Monoclinic Zr3GeO8 from first principles

Zr3GeO8 was derived from Sn3GeO8 (P2/m; itself made from SnO2 by substitution) by replacing Sn by Zr.

How was it computed?
PBE: plane-wave DFT (our DFT code), gave the structure
HSE06: hybrid DFT (our DFT code), at the PBE geometry
MACE-MPA-0: machine-learned potential, relaxed for itself

Computing times, on virtual CPUs of a shared Intel Xeon (Granite Rapids) server
Method | k-points | One run
PBE (our DFT code) | 6×9×3 | 64 s on 1 CPU
SCAN (VASP) | 6×9×3 | not given
HSE06 (our DFT code) | 3×5×2 | 4.1 min on 1 CPU
MACE-MPA-0 | n/a | under 1 s on 1 CPU
One run is the wall time to compute the 12-atom cell from scratch, at fixed geometry with those k-points, plus any analysis of its bands, orbitals and charges, which differs between methods.

Where are the atoms?
The crystal is monoclinic (P2/m). Its primitive cell in POSCAR format:
Zr3GeO8
1.0
4.7905 0 -0.0414
0 3.1983 0
-0.0819 0 9.6045
O Ge Zr
8 1 3
Direct
0.688 0 0.8384
0.8163 0.5 0.5903
0.1969 0.5 0.901
0.2819 0 0.6383
0.7181 0 0.3617
0.8031 0.5 0.099
0.1837 0.5 0.4097
0.312 0 0.1616
0 0 0.5
0.4967 0.5 0.7377
0 0 0
0.5033 0.5 0.2623

Zr has 6 O at 2.07 to 2.15 Å; Ge has 6 O at 1.88 to 2.03 Å.

What does the calculation predict?
Property | Method and value
Band gap (eV) | PBE gives 2.26, HSE06 gives 3.88
Formation energy (eV/atom) | PBE gives −2.885, MACE-MPA-0 gives −3.011
Volume per atom (Å³) | PBE gives 12.26, MACE-MPA-0 gives 12.43
Bulk modulus (GPa) | PBE gives 196, MACE-MPA-0 gives 191
Harmonic-mean electron mass (m_e) | PBE gives 0.587
Harmonic-mean hole mass (m_e) | PBE gives 1.90

In PBE the gap is direct; the valence edge is mainly O p; the conduction edge is mainly Zr d and Ge s. The force field rigid-ion Morse disagrees on the bulk modulus, giving 267 GPa.

What is known of its stability?
At 0 K, PBE finds no imaginary vibration at the zone centre, though MACE-MPA-0 finds it unstable, with imaginary vibration in a supercell of 48 atoms (down to 41i cm⁻¹).